Relaxed structures: SnGe2Si2

In SnGe2Si2, one Sn atom in 6 was replaced by Al or Pb. All runs used one cell of 30 atoms, in which the atoms and the lattice relaxed.

SnGe2Si2 (P-1), relaxed in r2SCAN (VASP):
{"group": "P-1", "cell": {"a": 4.066, "b": 5.749, "c": 10.735, "alpha": 74.54, "beta": 79.1, "gamma": 89.97}, "sites": [["Ge", "2i", 0.1608, 0.2898, 0.6777], ["Ge", "2i", 0.3472, 0.4734, 0.3058], ["Si", "2i", 0.2535, 0.1174, 0.4934], ["Si", "2i", 0.4483, 0.3543, 0.103], ["Sn", "2i", 0.0566, 0.9182, 0.8872]]}

SnGe2Si2 (P-1), relaxed in PBEsol (GPAW):
{"group": "P-1", "cell": {"a": 4.064, "b": 5.743, "c": 10.728, "alpha": 74.53, "beta": 79.11, "gamma": 89.97}, "sites": [["Ge", "2i", 0.1607, 0.2898, 0.6776], ["Ge", "2i", 0.3475, 0.4736, 0.3055], ["Si", "2i", 0.2537, 0.1168, 0.493], ["Si", "2i", 0.4483, 0.3536, 0.1027], ["Sn", "2i", 0.0568, 0.9189, 0.8872]]}

Al substituting for Sn in SnGe2Si2 (P-1), 1 in 6, relaxed in r2SCAN (VASP):
30
Lattice="-1.5608 -4.0493 5.5245 1.5301 -8.0679 -5.5107 10.5103 2.046 0.0087" pbc="T T T"
Sn 10.725 -6.019 -5.046
Ge 4.453 -8.055 -3.897
Si 10.431 -3.97 -3.537
Ge 8.084 -8.052 -2.892
Ge 8.1 -4.029 -2.906
Ge 3.916 -6.011 -2.603
Si 1.583 -10.007 -1.887
Si 1.604 -6.154 -1.911
Ge 7.569 -2.005 -1.584
Ge 7.58 -6.032 -1.548
Si 5.332 -10.08 -0.631
Si 5.347 -6.049 -0.64
Si 5.35 -2.009 -0.645
Sn 1.307 -4.063 -0.458
Al 1.322 -8.063 -0.441
Sn 9.322 -6.05 0.412
Sn 9.195 -1.999 0.466
Si 5.093 -8.06 0.673
Si 5.123 -4.028 0.658
Si 5.132 0.015 0.652
Ge 2.831 -8.081 1.515
Ge 2.907 -4.034 1.61
Si 8.872 -4.048 1.957
Si 8.885 0.029 1.996
Ge 6.551 -4.039 2.617
Ge 2.383 -6.077 2.901
Ge 2.364 -2.006 2.928
Si 0.061 -6.065 3.566
Ge 6.02 -2.009 3.932
Sn -0.249 -4.02 5.078

Al substituting for Sn in SnGe2Si2 (P-1), 1 in 6, relaxed in PBEsol (GPAW):
30
Lattice="-1.5599 -4.0478 5.5219 1.5324 -8.0616 -5.5047 10.5073 2.0421 0.0071" pbc="T T T"
Sn 10.726 -6.014 -5.043
Ge 4.456 -8.049 -3.893
Si 10.433 -3.964 -3.539
Ge 8.086 -8.047 -2.886
Ge 8.104 -4.029 -2.901
Ge 3.914 -6.005 -2.602
Si 1.583 -10.002 -1.88
Si 1.602 -6.152 -1.909
Ge 7.567 -2.005 -1.581
Ge 7.576 -6.028 -1.545
Si 5.328 -10.074 -0.625
Si 5.34 -6.048 -0.635
Si 5.345 -2.009 -0.64
Sn 1.307 -4.063 -0.455
Al 1.321 -8.059 -0.435
Sn 9.32 -6.048 0.407
Sn 9.197 -2.001 0.462
Si 5.137 0.014 0.649
Si 5.1 -8.056 0.673
Si 5.128 -4.027 0.656
Ge 2.838 -8.076 1.518
Ge 2.909 -4.032 1.61
Si 8.874 -4.049 1.952
Si 8.886 0.026 1.99
Ge 6.553 -4.039 2.619
Ge 2.383 -6.074 2.9
Ge 2.361 -2.006 2.922
Si 0.06 -6.063 3.569
Ge 6.017 -2.01 3.931
Sn -0.251 -4.02 5.078

Pb substituting for Sn in SnGe2Si2 (P-1), 1 in 6, relaxed in r2SCAN (VASP):
30
Lattice="-1.562 -4.0743 5.5441 1.5642 -8.1444 -5.5404 10.5569 2.0345 0.0019" pbc="T T T"
Sn 10.804 -6.107 -5.089
Ge 4.513 -8.143 -3.936
Si 10.475 -4.074 -3.578
Ge 8.154 -8.146 -2.914
Ge 8.154 -4.077 -2.913
Ge 3.974 -6.11 -2.617
Si 1.648 -10.215 -1.992
Si 1.647 -6.075 -1.989
Ge 7.597 -6.111 -1.609
Ge 7.606 -2.041 -1.607
Si 5.391 -10.182 -0.647
Si 5.39 -6.113 -0.644
Si 5.395 -2.033 -0.642
Sn 1.32 -4.071 -0.451
Pb 1.317 -8.147 -0.442
Sn 9.237 -2.043 0.449
Sn 9.191 -6.105 0.469
Si 5.177 -8.148 0.657
Si 5.171 -4.077 0.653
Si 5.167 0.001 0.656
Ge 2.987 -8.144 1.649
Ge 2.957 -4.079 1.604
Si 8.913 -4.067 1.976
Si 8.915 -0.006 1.953
Ge 6.587 -4.072 2.632
Ge 2.411 -6.106 2.932
Ge 2.412 -2.043 2.912
Si 0.08 -6.113 3.583
Ge 6.041 -2.038 3.941
Sn -0.242 -4.078 5.087

Pb substituting for Sn in SnGe2Si2 (P-1), 1 in 6, relaxed in PBEsol (GPAW):
30
Lattice="-1.5608 -4.0718 5.539 1.5644 -8.1389 -5.5346 10.5493 2.032 0.001" pbc="T T T"
Sn 10.799 -6.103 -5.088
Ge 4.512 -8.137 -3.933
Si 10.472 -4.071 -3.579
Ge 8.153 -8.143 -2.91
Ge 8.152 -4.078 -2.909
Ge 3.97 -6.106 -2.616
Si 1.643 -10.209 -1.985
Si 1.643 -6.074 -1.981
Ge 7.59 -6.111 -1.609
Ge 7.599 -2.041 -1.608
Si 5.382 -10.175 -0.642
Si 5.382 -6.11 -0.64
Si 5.387 -2.032 -0.638
Pb 1.317 -8.143 -0.435
Sn 1.318 -4.069 -0.446
Sn 9.231 -2.043 0.443
Sn 9.186 -6.101 0.465
Si 5.174 -4.075 0.648
Si 5.18 -8.144 0.653
Si 5.169 0 0.652
Ge 2.957 -4.073 1.603
Ge 2.987 -8.136 1.65
Si 8.912 -0.006 1.945
Si 8.91 -4.064 1.97
Ge 6.584 -4.07 2.631
Ge 2.407 -6.099 2.929
Ge 2.407 -2.04 2.908
Si 0.077 -6.111 3.583
Ge 6.035 -2.037 3.938
Sn -0.243 -4.078 5.085
